Relaxed structures from a DFT study of Gd on Ge's site in GeSe2 (I-42d)

They can include metastable forms and reference structures, such as a clean host or a free molecule. Learned potentials proposed many of the starting structures, and made any amorphous part.

A periodic cell (GdGe15Se32, charge -1), relaxed in r2SCAN+rVV10:
48
Lattice="-11.5864 0 0 0 -11.5864 0 -5.7932 -5.7932 9.6418" pbc="T T T"
Gd -11.578 -11.573 0.025
Ge -5.785 -11.578 0.035
Se -7.24 -7.257 1.182
Se -1.371 -7.247 1.246
Se -10.238 -4.378 1.24
Se -4.342 -4.322 1.161
Se -1.745 -1.733 1.226
Se -7.209 -1.45 1.246
Se -4.373 -10.153 1.294
Se -9.846 -9.831 1.266
Ge -5.801 -8.659 2.446
Ge -11.391 -8.596 2.438
Ge -11.8 -2.989 2.403
Ge -5.785 -2.926 2.425
Se -10.274 -13.06 3.445
Se -12.895 -10.121 3.505
Se -4.265 -7.248 3.566
Se -7.305 -4.343 3.557
Se -13.098 -4.456 3.749
Se -4.419 -13.127 3.77
Se -7.176 -10.05 3.781
Se -10.102 -7.125 3.785
Ge -14.388 -8.727 4.725
Ge -8.773 -2.851 4.69
Ge -8.654 -8.596 4.935
Ge -14.527 -2.991 4.926
Se -7.326 -12.954 5.842
Se -4.267 -10.191 5.882
Se -12.926 -7.272 5.881
Se -10.235 -4.264 5.88
Se -13.038 -13.103 6.054
Se -10.138 -10.068 6.076
Se -7.254 -7.109 6.151
Se -4.33 -4.477 6.166
Ge -14.459 -11.588 7.191
Ge -8.729 -11.609 7.191
Ge -14.391 -5.976 7.228
Ge -8.762 -5.58 7.209
Se -13.005 -16.006 8.392
Se -7.506 -15.641 8.388
Se -15.945 -13.017 8.35
Se -7.243 -10.195 8.366
Se -15.619 -7.506 8.43
Se -10.142 -7.137 8.383
Se -10.129 -13.046 8.457
Se -13.053 -10.158 8.454
Ge -11.583 -11.593 9.64
Ge -5.801 -11.61 9.6

A periodic cell (GdGe15Se32, charge +1), relaxed in r2SCAN+rVV10:
48
Lattice="-11.5864 0 0 0 -11.5864 0 -5.7932 -5.7932 9.6418" pbc="T T T"
Ge -11.602 -5.805 0.032
Ge -5.754 -11.575 0.2
Ge -5.797 -5.807 0.24
Se -0.945 -0.781 0.825
Se -10.726 -10.768 0.874
Se -1.476 -7.285 1.207
Se -10.159 -4.294 1.17
Se -4.348 -10.131 1.433
Se -7.245 -7.273 1.417
Se -4.344 -4.35 1.416
Se -7.192 -1.422 1.404
Ge -11.72 -8.948 2.244
Ge -11.51 -2.607 2.18
Ge -5.815 -8.728 2.631
Ge -5.763 -2.858 2.602
Se -10.068 -7.605 3.285
Se -13.082 -3.973 3.313
Se -10.056 -12.897 3.522
Se -13.08 -10.262 3.638
Se -4.332 -7.298 3.814
Se -7.238 -4.288 3.786
Se -4.428 -12.915 3.851
Se -7.143 -10.268 3.887
Ge -8.856 -14.459 4.818
Ge -14.344 -14.238 4.817
Ge -8.825 -8.929 4.808
Ge -14.352 -8.723 4.907
Se -12.683 -7.232 5.712
Se -10.487 -4.355 5.681
Se -7.652 -7.059 5.902
Se -3.909 -4.5 5.944
Se -7.452 -13.022 6.08
Se -4.2 -10.189 6.127
Se -12.884 -13.05 6.214
Se -10.284 -10.121 6.202
Ge -13.995 -5.956 7.204
Ge -9.135 -5.593 7.184
Ge -14.379 -11.599 7.384
Ge -8.817 -11.589 7.372
Gd -5.783 -5.793 7.656
Se -7.828 -15.721 8.411
Se -15.302 -7.427 8.408
Se -12.895 -15.928 8.54
Se -15.912 -13.041 8.508
Se -7.258 -10.154 8.468
Se -10.191 -7.22 8.544
Se -10.162 -13.036 8.656
Se -13.01 -10.161 8.661

A periodic cell (GdGe15Se32, atomic moments summing to 0.7 μB), relaxed in r2SCAN+rVV10:
48
Lattice="-11.5864 0 0 0 -11.5864 0 -5.7932 -5.7932 9.6418" pbc="T T T"
Gd -11.685 -11.553 0.595
Se -7.245 -7.274 1.067
Se -4.356 -4.394 1.078
Se -4.386 -10.156 1.216
Se -10.181 -4.369 1.245
Se -7.206 -1.464 1.2
Se -9.813 -9.687 1.3
Se -1.367 -7.186 1.27
Se -1.856 -2.062 1.325
Ge -5.756 -2.945 2.327
Ge -5.806 -8.641 2.359
Ge -11.368 -8.48 2.5
Ge -11.773 -3.179 2.544
Se -10.341 -13.113 3.511
Se -4.254 -7.252 3.488
Se -4.196 -13.201 3.572
Se -12.817 -10.089 3.55
Se -7.232 -4.32 3.554
Se -7.196 -9.991 3.714
Se -10.141 -7.023 3.898
Se -13.024 -4.638 3.93
Ge -8.687 -14.419 4.719
Ge -2.901 -8.767 4.713
Ge -8.621 -8.518 4.924
Ge -14.488 -3.105 4.962
Se -7.223 -12.935 5.826
Se -4.359 -10.265 5.818
Se -13.051 -13.112 6.022
Se -10.07 -10.057 6.03
Se -13.12 -7.333 6.02
Se -10.091 -4.235 5.985
Se -7.167 -7.136 6.169
Se -4.431 -4.417 6.184
Ge -14.507 -11.621 7.144
Ge -8.639 -11.549 7.162
Ge -14.588 -5.967 7.324
Ge -8.616 -5.598 7.285
Se -7.134 -10.137 8.34
Se -13.053 -16.034 8.352
Se -15.963 -13.045 8.35
Se -10.05 -13.02 8.373
Se -13.087 -10.172 8.368
Se -10.094 -7.142 8.361
Se -7.31 -15.737 8.513
Se -15.863 -7.382 8.638
Ge -11.599 -11.617 9.52
Ge -17.347 -11.602 9.613
Ge -11.588 -5.801 9.61

A periodic cell (GdGe15Se32, atomic moments summing to 0.6 μB), relaxed in r2SCAN+rVV10:
48
Lattice="-11.5864 0 0 0 -11.5864 0 -5.7932 -5.7932 9.6418" pbc="T T T"
Gd -10.872 -0.514 0.813
Se -7.211 -7.237 1.097
Se -1.407 -7.231 1.139
Se -4.361 -4.312 1.115
Se -4.304 -10.149 1.173
Se -9.829 -9.612 1.151
Se -7.224 -1.448 1.175
Se -10.261 -4.328 1.259
Se -1.664 -1.714 1.367
Ge -5.748 -8.637 2.33
Ge -11.405 -8.491 2.401
Ge -5.837 -2.971 2.382
Ge -11.904 -3.151 2.544
Se -12.879 -10.06 3.446
Se -4.244 -7.226 3.499
Se -7.325 -4.401 3.536
Se -7.175 -10.003 3.635
Se -10.362 -13.22 3.667
Se -4.456 -13.162 3.694
Se -10.134 -7.026 3.781
Se -13.141 -4.593 3.908
Ge -2.826 -8.732 4.683
Ge -8.656 -8.546 4.825
Ge -8.644 -2.912 4.82
Ge -3.025 -3.019 4.919
Se -4.298 -10.245 5.757
Se -7.211 -12.962 5.901
Se -10.103 -10.091 5.918
Se -12.964 -7.346 5.941
Se -13.103 -13.152 6.038
Se -7.148 -7.235 6.085
Se -4.413 -4.489 6.155
Se -9.957 -4.303 6.208
Ge -14.489 -11.57 7.131
Ge -8.684 -11.554 7.123
Ge -14.459 -5.999 7.197
Ge -8.454 -5.74 7.407
Se -15.907 -7.525 8.156
Se -15.964 -12.96 8.34
Se -10.145 -12.984 8.329
Se -7.264 -10.108 8.344
Se -13.07 -16.062 8.4
Se -13.061 -10.125 8.357
Se -10.045 -7.209 8.434
Se -6.876 -16.193 8.728
Ge -11.588 -11.558 9.548
Ge -5.826 -11.537 9.561
Ge -11.537 -5.806 9.618

A periodic cell (GdGe15Se32, atomic moments summing to 0.6 μB), relaxed in r2SCAN+rVV10:
48
Lattice="-11.5864 0 0 0 -11.5864 0 -5.7932 -5.7932 9.6418" pbc="T T T"
Ge -0.022 -5.8 0.021
Ge -5.852 -11.595 0.067
Ge -5.842 -5.832 0.11
Se -1.145 -0.988 0.839
Se -1.343 -7.385 1.195
Se -10.199 -4.305 1.171
Se -7.292 -1.481 1.233
Se -4.441 -10.175 1.319
Se -7.279 -7.299 1.305
Se -4.415 -4.369 1.304
Se -9.946 -10.277 1.621
Ge -11.652 -2.618 2.128
Ge -11.445 -8.734 2.494
Ge -5.829 -8.713 2.543
Ge -5.857 -2.894 2.484
Se -13.078 -4.119 3.339
Se -10.152 -12.974 3.532
Se -12.997 -10.208 3.548
Se -4.281 -7.3 3.645
Se -4.449 -12.986 3.684
Se -10.055 -7.23 3.671
Se -7.299 -4.34 3.677
Se -7.16 -10.143 3.877
Ge -2.875 -14.398 4.734
Ge -14.403 -8.786 4.791
Ge -8.871 -2.92 4.773
Ge -8.687 -8.682 4.951
Se -12.791 -7.313 5.739
Se -10.362 -4.415 5.826
Se -4.13 -4.526 5.885
Se -12.972 -13.1 6.038
Se -7.436 -13.041 5.989
Se -4.255 -10.21 6.042
Se -10.199 -10.097 6.129
Se -7.341 -7.16 6.169
Ge -14.211 -6.033 7.065
Ge -14.418 -11.668 7.232
Ge -8.883 -5.666 7.211
Ge -8.8 -11.609 7.295
Se -15.733 -7.281 8.229
Se -13.058 -15.997 8.385
Se -15.962 -13.068 8.43
Se -7.272 -10.187 8.449
Se -7.788 -15.646 8.45
Se -13.08 -10.218 8.52
Se -10.171 -7.203 8.502
Se -10.182 -13.062 8.556
Gd -16.771 -16.371 8.745

A periodic cell (GdGe15Se32, charge -1), relaxed in r2SCAN+rVV10:
48
Lattice="-11.5864 0 0 0 -11.5864 0 -5.7932 -5.7932 9.6418" pbc="T T T"
Ge -5.773 -0.011 0.012
Gd -11.478 -11.664 0.308
Se -7.215 -7.276 1.144
Se -4.339 -4.351 1.108
Se -1.384 -7.239 1.235
Se -10.243 -4.404 1.2
Se -7.193 -1.485 1.212
Se -4.356 -10.171 1.262
Se -9.815 -9.719 1.274
Se -1.774 -1.819 1.259
Ge -5.775 -8.666 2.417
Ge -11.836 -3.095 2.41
Ge -5.782 -2.976 2.389
Ge -11.385 -8.536 2.456
Se -10.32 -13.134 3.438
Se -12.865 -10.096 3.514
Se -4.253 -7.247 3.546
Se -7.317 -4.397 3.507
Se -4.431 -13.185 3.747
Se -7.169 -10.035 3.744
Se -10.117 -7.072 3.834
Se -13.078 -4.552 3.802
Ge -14.407 -8.738 4.726
Ge -8.734 -2.883 4.671
Ge -8.647 -8.577 4.905
Ge -2.947 -3.05 4.897
Se -7.296 -12.98 5.814
Se -4.286 -10.229 5.841
Se -12.951 -7.317 5.934
Se -13.062 -13.126 6.007
Se -10.12 -10.094 6.01
Se -10.133 -4.258 5.974
Se -7.223 -7.164 6.156
Se -4.334 -4.492 6.159
Ge -8.716 -11.627 7.139
Ge -14.48 -11.623 7.158
Ge -14.432 -6.003 7.251
Ge -8.65 -5.61 7.277
Se -15.962 -13.055 8.318
Se -7.239 -10.215 8.325
Se -13.034 -16.028 8.405
Se -10.133 -13.069 8.384
Se -13.061 -10.192 8.41
Se -15.701 -7.518 8.429
Se -10.11 -7.153 8.379
Se -7.309 -15.778 8.487
Ge -11.573 -11.619 9.583
Ge -5.808 -11.637 9.566

A periodic cell (GdGe15Se32, charge -1), relaxed in r2SCAN+rVV10:
48
Lattice="-11.5864 0 0 0 -11.5864 0 -5.7932 -5.7932 9.6418" pbc="T T T"
Ge -5.761 -11.581 0.037
Gd -11.435 -11.705 0.377
Se -4.34 -4.326 1.143
Se -4.326 -10.133 1.247
Se -7.219 -7.265 1.156
Se -1.41 -7.212 1.23
Se -10.241 -4.39 1.226
Se -7.209 -1.453 1.23
Se -9.837 -9.686 1.258
Se -1.777 -1.804 1.294
Ge -5.773 -8.662 2.417
Ge -11.404 -8.504 2.45
Ge -11.843 -3.091 2.436
Ge -5.794 -2.942 2.407
Se -10.329 -13.128 3.471
Se -12.874 -10.064 3.517
Se -7.317 -4.359 3.54
Se -4.274 -7.233 3.568
Se -7.184 -10.026 3.734
Se -4.427 -13.166 3.765
Se -10.123 -7.053 3.828
Se -13.07 -4.527 3.852
Ge -14.413 -8.717 4.74
Ge -8.737 -2.862 4.721
Ge -8.659 -8.566 4.897
Ge -14.533 -3.022 4.932
Se -7.289 -12.974 5.867
Se -4.286 -10.215 5.851
Se -12.95 -7.311 5.95
Se -13.056 -13.103 6.039
Se -10.13 -10.084 6.004
Se -10.124 -4.25 6.024
Se -7.216 -7.173 6.141
Se -4.338 -4.473 6.175
Ge -14.48 -11.595 7.179
Ge -8.713 -11.588 7.155
Ge -14.429 -5.984 7.259
Ge -8.626 -5.625 7.296
Se -15.964 -13.019 8.343
Se -7.238 -10.168 8.334
Se -13.034 -16.021 8.431
Se -10.119 -13.026 8.414
Se -13.058 -10.168 8.437
Se -15.719 -7.5 8.413
Se -10.111 -7.146 8.401
Se -7.266 -15.848 8.542
Ge -11.575 -11.595 9.616
Ge -5.823 -11.602 9.582

A periodic cell (GdGe31Se64, charge -1), relaxed in r2SCAN+rVV10:
96
Lattice="0 -11.5864 -9.6418 -11.5864 0 -9.6418 11.5864 0 -9.6418" pbc="T T T"
Gd -0.006 -11.578 -28.868
Se -1.34 -10.087 -25.388
Ge -2.862 -8.74 -24.156
Se -4.314 -10.163 -22.939
Se 1.478 -10.103 -22.912
Se -1.463 -7.274 -22.925
Ge 2.889 -11.563 -21.703
Se -7.184 -10.187 -20.555
Se -1.452 -10.157 -20.502
Se 4.31 -10.138 -20.453
Se -4.373 -7.24 -20.533
Se 1.46 -7.23 -20.512
Se -1.446 -4.388 -20.535
Ge -5.771 -11.573 -19.273
Ge -0.005 -5.818 -19.303
Ge 5.793 -5.787 -19.245
Se -7.26 -7.253 -18.165
Se -4.339 -4.318 -18.174
Se -4.356 -10.113 -18.061
Se 1.425 -10.134 -18.071
Se 7.198 -10.144 -18.051
Se -1.455 -7.271 -18.119
Se -9.912 -9.806 -18.017
Se 4.341 -7.221 -18.038
Se 1.377 -4.405 -18.018
Se -1.679 -1.774 -18.024
Ge -0.026 -8.692 -16.87
Ge 5.763 -8.695 -16.85
Ge -5.814 -8.645 -16.901
Ge -5.779 -2.93 -16.901
Ge -11.433 -8.557 -16.828
Ge -0.159 -3.02 -16.833
Se -4.343 -7.187 -15.754
Se -7.251 -4.388 -15.755
Se -1.481 -10.106 -15.657
Se 4.312 -10.128 -15.652
Se 7.249 -7.28 -15.664
Se 4.33 -4.298 -15.669
Se 1.331 -1.492 -15.742
Se -7.227 -10.051 -15.629
Se 1.42 -7.27 -15.641
Se -4.365 -1.525 -15.629
Se -10.163 -7.1 -15.451
Se -1.433 -4.479 -15.462
Ge -2.975 -8.661 -14.499
Ge -8.614 -2.915 -14.495
Ge 2.854 -2.841 -14.516
Ge 2.848 -8.722 -14.424
Ge -8.662 -8.604 -14.419
Ge -2.928 -2.974 -14.424
Se -4.467 -10.157 -13.445
Se -7.125 -1.416 -13.444
Se -1.529 -7.231 -13.281
Se 4.302 -7.237 -13.278
Se -10.059 -4.344 -13.277
Se 1.45 -4.302 -13.284
Se 7.274 -4.335 -13.274
Se -1.483 -1.473 -13.275
Se 4.307 -1.416 -13.302
Se 1.49 -10.221 -13.191
Se -7.191 -7.238 -13.161
Se -4.397 -4.335 -13.158
Ge -3.004 -11.441 -12.086
Ge 2.885 -5.756 -12.087
Ge 8.686 -5.823 -12.085
Ge -8.589 -0.132 -12.084
Ge -2.895 -0.02 -12.06
Ge -8.653 -5.769 -12.017
Ge -2.935 -5.809 -12.018
Se -1.738 -9.935 -10.898
Se 1.432 -7.189 -10.893
Se -1.468 -4.346 -10.865
Se 4.35 -4.333 -10.888
Se -9.859 -1.635 -10.897
Se 1.444 -1.427 -10.865
Se 7.178 -1.386 -10.917
Se -4.328 -7.248 -10.754
Se -4.319 -1.442 -10.81
Se -7.265 -4.327 -10.749
Ge -0.001 -5.757 -9.656
Ge 5.784 -5.785 -9.679
Ge -0.001 0.001 -9.645
Ge 5.767 -0.002 -9.632
Se 1.45 -4.305 -8.474
Se -1.383 -7.167 -8.368
Se -4.343 -4.351 -8.396
Se 4.351 -1.458 -8.416
Se -7.203 -1.426 -8.401
Se -1.428 -1.444 -8.423
Ge -5.769 -2.881 -7.207
Ge 0.021 -2.888 -7.222
Se -1.429 -4.309 -5.996
Se 1.473 -1.473 -6.009
Se -4.32 -1.448 -6.005
Ge -2.855 -2.856 -4.78
Se -1.496 -1.352 -3.55

A periodic cell (GdGe31Se64, charge +1), relaxed in r2SCAN+rVV10:
96
Lattice="0 -11.5864 -9.6418 -11.5864 0 -9.6418 11.5864 0 -9.6418" pbc="T T T"
Ge -0.186 -8.843 -26.477
Se -1.612 -10.135 -25.117
Ge 2.857 -8.741 -24.148
Ge -2.99 -8.618 -23.94
Se 1.436 -10.129 -22.855
Se -4.376 -10.129 -22.751
Se -1.453 -7.203 -22.814
Ge 2.891 -11.552 -21.624
Ge -2.823 -5.731 -21.564
Se -7.203 -10.296 -20.45
Se 1.501 -7.191 -20.475
Se -1.465 -10.157 -20.418
Se 4.305 -10.059 -20.447
Se -4.289 -7.199 -20.436
Se -1.326 -4.267 -20.432
Ge -5.794 -5.788 -19.273
Ge -0.004 -11.578 -19.214
Ge 5.739 -11.472 -19.208
Ge 0.132 -5.709 -19.239
Se -7.26 -7.294 -18.184
Se -4.329 -4.279 -18.187
Se -1.35 -7.131 -18.053
Se -10.705 -10.765 -18.03
Se -4.346 -10.183 -18.042
Se 1.447 -10.12 -18.026
Se 7.162 -10.036 -17.96
Se 4.324 -7.175 -18.029
Se 1.568 -4.242 -18.032
Se -0.882 -0.811 -18.029
Ge -5.859 -8.738 -16.937
Ge 0.01 -8.656 -16.848
Ge 5.729 -8.596 -16.76
Ge 5.85 -2.979 -16.76
Ge 0.184 -2.733 -16.834
Se -7.38 -10.184 -15.811
Se -10.192 -7.404 -15.832
Se -4.432 -7.207 -15.835
Se -7.16 -4.367 -15.84
Se -1.398 -4.171 -15.833
Se -4.209 -1.393 -15.813
Se -1.493 -10.056 -15.691
Se 4.296 -10.082 -15.592
Se 1.388 -7.245 -15.51
Se 7.159 -7.175 -15.5
Se 4.418 -4.4 -15.503
Se 1.605 -1.439 -15.472
Ge -2.996 -8.591 -14.569
Ge -8.593 -2.98 -14.573
Ge -2.859 -2.835 -14.506
Ge 2.868 -8.67 -14.362
Ge 8.714 -2.902 -14.362
Ge 2.986 -2.957 -14.296
Se -4.582 -10.04 -13.563
Se -7.008 -1.53 -13.571
Se -7.243 -7.294 -13.353
Se -1.551 -7.113 -13.415
Se -10.039 -4.457 -13.417
Se -4.349 -4.276 -13.347
Se 1.618 -10.455 -13.248
Se 1.45 -4.37 -13.166
Se -1.44 -1.444 -13.215
Se 4.28 -7.324 -13.055
Se 7.301 -4.247 -13.053
Se 4.37 -1.444 -13.108
Ge -3.214 -11.251 -12.083
Ge -8.62 -5.817 -12.103
Ge -2.972 -5.756 -12.101
Ge -8.373 -0.322 -12.086
Ge -2.898 -0.024 -11.985
Ge 2.818 -5.846 -11.917
Gd -0.001 -11.584 -11.13
Se -4.38 -7.224 -10.879
Se -7.214 -4.351 -10.875
Se -2.005 -9.753 -10.81
Se 1.319 -7.31 -10.787
Se -1.509 -4.382 -10.828
Se 4.284 -4.378 -10.791
Se -9.58 -1.823 -10.814
Se -4.315 -1.514 -10.809
Se 1.454 -1.416 -10.776
Se 7.198 -1.277 -10.81
Ge -0.137 -5.865 -9.596
Ge -5.796 -5.788 -9.642
Ge -5.743 -0.1 -9.566
Se -1.572 -7.329 -8.384
Se -4.331 -4.397 -8.39
Se 1.344 -4.438 -8.414
Se -1.452 -1.451 -8.381
Se 4.342 -1.389 -8.399
Se -7.168 -1.533 -8.315
Ge 5.856 -2.837 -7.299
Ge -0.017 -2.919 -7.206
Se 1.484 -1.517 -6.048
Se -1.398 -4.329 -5.872
Se -4.306 -1.492 -5.947
Se -1.622 -1.116 -3.608

A periodic cell (GdGe31Se64, atomic moments summing to 0.7 μB), relaxed in r2SCAN+rVV10:
96
Lattice="0 -11.5864 -9.6418 -11.5864 0 -9.6418 11.5864 0 -9.6418" pbc="T T T"
Gd -0.008 -11.582 -28.449
Se -1.232 -10.069 -25.372
Ge -2.847 -8.766 -24.151
Se -4.303 -10.202 -22.957
Se 1.5 -10.065 -22.866
Se -1.453 -7.297 -22.917
Ge 2.906 -11.542 -21.669
Ge 2.93 -5.742 -21.591
Se -1.445 -10.15 -20.501
Se -7.174 -10.135 -20.53
Se -4.375 -7.253 -20.536
Se 1.46 -7.237 -20.485
Se -1.448 -4.407 -20.543
Se 4.341 -10.136 -20.412
Ge 0.007 -11.571 -19.274
Ge -0.033 -5.844 -19.288
Ge -5.776 -11.538 -19.245
Ge 5.792 -5.782 -19.176
Se 1.423 -10.118 -18.054
Se -1.479 -7.283 -18.092
Se -7.241 -7.217 -18.115
Se -4.33 -4.349 -18.133
Se 7.206 -10.176 -18.002
Se -4.341 -10.092 -18.037
Se -9.796 -9.689 -17.961
Se 4.34 -7.23 -17.988
Se 1.328 -4.396 -18.007
Se -1.804 -1.898 -17.937
Ge -5.785 -8.621 -16.874
Ge -5.785 -2.947 -16.887
Ge -0.036 -8.694 -16.843
Ge 5.758 -8.719 -16.818
Ge -11.358 -8.468 -16.758
Ge -0.217 -3.111 -16.747
Se 7.278 -7.31 -15.666
Se -4.348 -7.19 -15.655
Se -7.221 -4.364 -15.658
Se 4.308 -4.261 -15.669
Se 1.238 -1.504 -15.724
Se -1.48 -10.109 -15.616
Se 4.307 -10.142 -15.61
Se -7.226 -10.018 -15.6
Se 1.411 -7.26 -15.631
Se -4.333 -1.556 -15.607
Se -10.092 -7.015 -15.385
Se -1.479 -4.567 -15.373
Ge 2.853 -2.809 -14.502
Ge -2.956 -8.675 -14.426
Ge 2.843 -8.708 -14.411
Ge -8.614 -2.876 -14.43
Ge -8.633 -8.559 -14.349
Ge -2.933 -3.018 -14.338
Se -4.416 -10.155 -13.312
Se 4.31 -7.222 -13.284
Se 1.457 -4.268 -13.258
Se 7.279 -4.339 -13.289
Se -7.153 -1.399 -13.313
Se 4.312 -1.373 -13.313
Se -1.517 -7.277 -13.163
Se -10.059 -4.277 -13.179
Se -1.486 -1.502 -13.221
Se 1.47 -10.162 -13.146
Se -7.169 -7.198 -13.084
Se -4.408 -4.361 -13.07
Ge 8.677 -5.837 -12.1
Ge 2.909 -5.734 -12.088
Ge -2.933 -11.488 -12.002
Ge -8.64 -0.063 -12.003
Ge -2.897 -0.028 -12.024
Ge -2.924 -5.82 -11.928
Se 1.451 -7.16 -10.886
Se 4.38 -4.322 -10.884
Se 1.456 -1.412 -10.853
Se 7.189 -1.423 -10.892
Se -1.633 -10.04 -10.752
Se -1.458 -4.324 -10.818
Se -9.944 -1.513 -10.757
Se -4.336 -1.431 -10.769
Se -4.321 -7.252 -10.667
Se -7.269 -4.313 -10.669
Ge 5.797 -5.788 -9.678
Ge 0.043 -5.719 -9.63
Ge 5.786 -0.026 -9.608
Se 1.489 -4.271 -8.443
Se 4.353 -1.465 -8.388
Se -7.2 -1.39 -8.362
Se -1.407 -1.43 -8.402
Se -1.322 -7.154 -8.341
Se -4.34 -4.338 -8.345
Ge 0.049 -2.86 -7.194
Ge -5.757 -2.849 -7.174
Se -1.401 -4.293 -5.986
Se -4.308 -1.422 -5.967
Se 1.496 -1.441 -5.973
Ge -2.838 -2.849 -4.768
Se -1.463 -1.395 -3.505

A periodic cell (GdGe15Se32, charge +1), relaxed in r2SCAN+rVV10:
48
Lattice="-11.5864 0 0 0 -11.5864 0 -5.7932 -5.7932 9.6418" pbc="T T T"
Gd -1.28 -10.844 0.923
Se -4.298 -4.385 1.013
Se -1.694 -1.934 1.026
Se -10.196 -4.45 1.112
Se -7.196 -1.463 1.127
Se -1.356 -7.39 1.198
Se -7.148 -7.309 1.175
Se -4.316 -10.215 1.317
Se -9.851 -10.378 1.42
Ge -11.752 -3.095 2.314
Ge -5.751 -2.979 2.263
Ge -5.699 -8.619 2.473
Ge -11.333 -8.514 2.485
Se -10.284 -13.202 3.447
Se -7.26 -4.406 3.398
Se -4.38 -13.169 3.587
Se -4.217 -7.177 3.617
Se -7.117 -10.068 3.695
Se -9.921 -7.116 3.696
Se -13.076 -4.566 3.654
Se -12.773 -9.955 3.789
Ge -8.727 -2.97 4.592
Ge -2.918 -3.036 4.741
Ge -8.544 -8.657 4.957
Ge -14.524 -8.633 4.962
Se -7.312 -12.994 5.677
Se -10.149 -4.508 5.695
Se -13.045 -13.14 5.902
Se -4.344 -10.256 5.942
Se -10.086 -10.087 6.051
Se -4.405 -4.329 6.06
Se -7.138 -7.192 6.156
Se -13.252 -7.303 6.462
Ge -14.473 -11.725 7.146
Ge -8.709 -11.724 7.091
Ge -8.651 -5.631 7.143
Ge -14.563 -5.546 7.463
Se -7.385 -15.564 8.107
Se -15.939 -13.175 8.329
Se -7.237 -10.324 8.3
Se -12.834 -15.79 8.372
Se -10.102 -13.163 8.361
Se -13.057 -10.283 8.371
Se -10.017 -7.117 8.421
Se -16.045 -6.201 9.353
Ge -11.538 -11.675 9.534
Ge -5.762 -11.699 9.506
Ge -11.554 -5.782 9.605

A periodic cell (GdGe15Se32, charge +1), relaxed in r2SCAN+rVV10:
48
Lattice="-11.5864 0 0 0 -11.5864 0 -5.7932 -5.7932 9.6418" pbc="T T T"
Gd -11.706 -11.68 0.704
Se -7.315 -7.255 1.043
Se -4.4 -4.444 1.02
Se -4.376 -10.025 1.055
Se -9.943 -9.712 1.203
Se -10.212 -4.261 1.229
Se -7.138 -1.341 1.212
Se -1.42 -7.095 1.253
Se -2.047 -2.253 1.463
Ge -5.687 -2.871 2.209
Ge -5.853 -8.635 2.288
Ge -11.436 -8.462 2.436
Ge -11.735 -3.275 2.718
Se -3.643 -13.219 3.206
Se -10.381 -13.077 3.538
Se -12.865 -10.068 3.507
Se -4.328 -7.247 3.466
Se -7.255 -10.01 3.6
Se -7.07 -4.157 3.61
Se -10.162 -7.009 3.8
Se -12.934 -4.758 4.095
Ge -3.003 -8.804 4.652
Ge -8.623 -14.321 4.758
Ge -8.627 -8.497 4.813
Ge -14.308 -3.145 5.078
Se -4.418 -10.424 5.658
Se -7.218 -12.834 5.901
Se -10.076 -9.986 5.987
Se -13.23 -7.386 5.991
Se -7.157 -7.107 6.027
Se -9.996 -4.192 5.979
Se -12.987 -13.058 6.098
Se -4.432 -4.314 6.18
Ge -14.558 -11.606 7.133
Ge -8.654 -11.406 7.197
Ge -14.652 -5.976 7.318
Ge -8.566 -5.63 7.257
Se -13.124 -16.018 8.319
Se -10.059 -12.926 8.348
Se -10.134 -7.147 8.268
Se -16.004 -13.026 8.357
Se -13.177 -10.118 8.36
Se -7.092 -10.003 8.351
Se -7.218 -15.874 8.548
Se -15.919 -7.398 8.627
Ge -11.703 -11.605 9.473
Ge -11.555 -5.728 9.504
Ge -5.783 -11.553 9.599

A periodic cell (GdGe15Se32, charge +1), relaxed in HSE06:
48
Lattice="-11.5864 0 0 0 -11.5864 0 -5.7932 -5.7932 9.6418" pbc="T T T"
Ge -11.602 -5.798 0.039
Ge -5.76 -11.577 0.198
Ge -5.796 -5.801 0.227
Se -10.734 -10.788 0.897
Se -0.918 -0.778 0.861
Se -1.451 -7.31 1.189
Se -10.179 -4.267 1.163
Se -4.343 -10.149 1.429
Se -7.23 -7.283 1.396
Se -4.353 -4.344 1.407
Se -7.2 -1.42 1.401
Ge -11.502 -2.594 2.2
Ge -11.718 -8.966 2.251
Ge -5.799 -8.728 2.608
Ge -5.775 -2.863 2.587
Se -10.059 -7.621 3.279
Se -13.09 -3.962 3.304
Se -10.044 -12.905 3.528
Se -13.103 -10.25 3.635
Se -4.346 -7.299 3.811
Se -7.233 -4.278 3.789
Se -4.446 -12.943 3.852
Se -7.128 -10.229 3.889
Ge -8.845 -14.465 4.821
Ge -14.368 -14.262 4.821
Ge -8.806 -8.904 4.82
Ge -14.365 -8.707 4.903
Se -12.692 -7.24 5.716
Se -10.474 -4.349 5.688
Se -7.653 -7.04 5.913
Se -3.91 -4.528 5.947
Se -7.451 -13.028 6.073
Se -4.193 -10.184 6.114
Se -12.922 -13.064 6.216
Se -10.259 -10.107 6.206
Ge -13.988 -5.96 7.205
Ge -9.137 -5.591 7.189
Ge -14.391 -11.599 7.378
Ge -8.806 -11.588 7.356
Gd -5.789 -5.797 7.679
Se -7.839 -15.736 8.435
Se -15.288 -7.41 8.432
Se -12.876 -15.94 8.521
Se -15.916 -13.019 8.513
Se -7.262 -10.172 8.473
Se -10.218 -7.205 8.525
Se -10.153 -13.017 8.648
Se -13.013 -10.169 8.646
